Relaxed structures: CaAg6Si2

In CaAg6Si2, every Ca atom was replaced by Sr or La. Each began in the structure of CaAg6Si2, and the atoms and the lattice relaxed within its symmetry.

CaAg6Si2 (P4/mmm), relaxed in PBEsol (our DFT code):
{"group": "P4/mmm", "cell": {"a": 4.266, "c": 8.781}, "sites": [["Ag", "1b", 0, 0, 0.5], ["Ag", "1d", 0.5, 0.5, 0.5], ["Ag", "4i", 0, 0.5, 0.2846], ["Ca", "1a", 0, 0, 0], ["Si", "2h", 0.5, 0.5, 0.1315]]}

CaAg6Si2 (P4/mmm), relaxed in LDA (VASP):
{"group": "P4/mmm", "cell": {"a": 4.22, "c": 8.691}, "sites": [["Ag", "1b", 0, 0, 0.5], ["Ag", "1d", 0.5, 0.5, 0.5], ["Ag", "4i", 0, 0.5, 0.2858], ["Ca", "1a", 0, 0, 0], ["Si", "2h", 0.5, 0.5, 0.1319]]}

CaAg6Si2 (P4/mmm), relaxed in SCAN+rVV10 (VASP):
{"group": "P4/mmm", "cell": {"a": 4.289, "c": 8.751}, "sites": [["Ag", "1b", 0, 0, 0.5], ["Ag", "1d", 0.5, 0.5, 0.5], ["Ag", "4i", 0, 0.5, 0.2829], ["Ca", "1a", 0, 0, 0], ["Si", "2h", 0.5, 0.5, 0.1318]]}

CaAg6Si2 (P4/mmm), relaxed in HSE06 (our DFT code):
{"group": "P4/mmm", "cell": {"a": 4.338, "c": 8.922}, "sites": [["Ag", "1b", 0, 0, 0.5], ["Ag", "1d", 0.5, 0.5, 0.5], ["Ag", "4i", 0, 0.5, 0.2828], ["Ca", "1a", 0, 0, 0], ["Si", "2h", 0.5, 0.5, 0.1295]]}

SrAg6Si2 (P4/mmm), relaxed in PBEsol (our DFT code):
{"group": "P4/mmm", "cell": {"a": 4.357, "c": 8.677}, "sites": [["Ag", "1b", 0, 0, 0.5], ["Ag", "1d", 0.5, 0.5, 0.5], ["Ag", "4i", 0, 0.5, 0.2902], ["Si", "2h", 0.5, 0.5, 0.1366], ["Sr", "1a", 0, 0, 0]]}

SrAg6Si2 (P4/mmm), relaxed in LDA (VASP):
{"group": "P4/mmm", "cell": {"a": 4.312, "c": 8.588}, "sites": [["Ag", "1b", 0, 0, 0.5], ["Ag", "1d", 0.5, 0.5, 0.5], ["Ag", "4i", 0, 0.5, 0.2916], ["Si", "2h", 0.5, 0.5, 0.1373], ["Sr", "1a", 0, 0, 0]]}

SrAg6Si2 (P4/mmm), relaxed in SCAN+rVV10 (VASP):
{"group": "P4/mmm", "cell": {"a": 4.374, "c": 8.685}, "sites": [["Ag", "1b", 0, 0, 0.5], ["Ag", "1d", 0.5, 0.5, 0.5], ["Ag", "4i", 0, 0.5, 0.2894], ["Si", "2h", 0.5, 0.5, 0.1366], ["Sr", "1a", 0, 0, 0]]}

SrAg6Si2 (P4/mmm), relaxed in HSE06 (our DFT code):
{"group": "P4/mmm", "cell": {"a": 4.438, "c": 8.798}, "sites": [["Ag", "1b", 0, 0, 0.5], ["Ag", "1d", 0.5, 0.5, 0.5], ["Ag", "4i", 0, 0.5, 0.2884], ["Si", "2h", 0.5, 0.5, 0.1344], ["Sr", "1a", 0, 0, 0]]}

LaAg6Si2 (P4/mmm), relaxed in PBEsol (our DFT code):
{"group": "P4/mmm", "cell": {"a": 4.243, "c": 9.022}, "sites": [["Ag", "1b", 0, 0, 0.5], ["Ag", "1d", 0.5, 0.5, 0.5], ["Ag", "4i", 0, 0.5, 0.2881], ["La", "1a", 0, 0, 0], ["Si", "2h", 0.5, 0.5, 0.1295]]}

LaAg6Si2 (P4/mmm), relaxed in LDA (VASP):
{"group": "P4/mmm", "cell": {"a": 4.216, "c": 8.879}, "sites": [["Ag", "1b", 0, 0, 0.5], ["Ag", "1d", 0.5, 0.5, 0.5], ["Ag", "4i", 0, 0.5, 0.2899], ["La", "1a", 0, 0, 0], ["Si", "2h", 0.5, 0.5, 0.131]]}

LaAg6Si2 (P4/mmm), relaxed in SCAN+rVV10 (VASP):
{"group": "P4/mmm", "cell": {"a": 4.299, "c": 8.901}, "sites": [["Ag", "1b", 0, 0, 0.5], ["Ag", "1d", 0.5, 0.5, 0.5], ["Ag", "4i", 0, 0.5, 0.2886], ["La", "1a", 0, 0, 0], ["Si", "2h", 0.5, 0.5, 0.1318]]}

LaAg6Si2 (P4/mmm), relaxed in HSE06 (our DFT code):
{"group": "P4/mmm", "cell": {"a": 4.31, "c": 9.18}, "sites": [["Ag", "1b", 0, 0, 0.5], ["Ag", "1d", 0.5, 0.5, 0.5], ["Ag", "4i", 0, 0.5, 0.2861], ["La", "1a", 0, 0, 0], ["Si", "2h", 0.5, 0.5, 0.127]]}

SrAg6Si2 (P4/mmm), held on the lattice of CaAg6Si2, relaxed in r2SCAN (our DFT code):
{"group": "P4/mmm", "cell": {"a": 4.304, "c": 8.906}, "sites": [["Ag", "1b", 0, 0, 0.5], ["Ag", "1d", 0.5, 0.5, 0.5], ["Ag", "4i", 0, 0.5, 0.2881], ["Si", "2h", 0.5, 0.5, 0.1318], ["Sr", "1a", 0, 0, 0]]}

SrAg6Si2 (P4/mmm), held on the lattice of CaAg6Si2, relaxed in PBEsol (our DFT code):
{"group": "P4/mmm", "cell": {"a": 4.266, "c": 8.779}, "sites": [["Ag", "1b", 0, 0, 0.5], ["Ag", "1d", 0.5, 0.5, 0.5], ["Ag", "4i", 0, 0.5, 0.2886], ["Si", "2h", 0.5, 0.5, 0.1337], ["Sr", "1a", 0, 0, 0]]}

SrAg6Si2 (P4/mmm), held on the lattice of CaAg6Si2, relaxed in LDA (VASP):
{"group": "P4/mmm", "cell": {"a": 4.221, "c": 8.691}, "sites": [["Ag", "1b", 0, 0, 0.5], ["Ag", "1d", 0.5, 0.5, 0.5], ["Ag", "4i", 0, 0.5, 0.2898], ["Si", "2h", 0.5, 0.5, 0.1343], ["Sr", "1a", 0, 0, 0]]}

SrAg6Si2 (P4/mmm), held on the lattice of CaAg6Si2, relaxed in SCAN+rVV10 (VASP):
{"group": "P4/mmm", "cell": {"a": 4.29, "c": 8.75}, "sites": [["Ag", "1b", 0, 0, 0.5], ["Ag", "1d", 0.5, 0.5, 0.5], ["Ag", "4i", 0, 0.5, 0.2882], ["Si", "2h", 0.5, 0.5, 0.1341], ["Sr", "1a", 0, 0, 0]]}

SrAg6Si2 (P4/mmm), held on the lattice of CaAg6Si2, relaxed in HSE06 (our DFT code):
{"group": "P4/mmm", "cell": {"a": 4.339, "c": 8.919}, "sites": [["Ag", "1b", 0, 0, 0.5], ["Ag", "1d", 0.5, 0.5, 0.5], ["Ag", "4i", 0, 0.5, 0.2868], ["Si", "2h", 0.5, 0.5, 0.1315], ["Sr", "1a", 0, 0, 0]]}
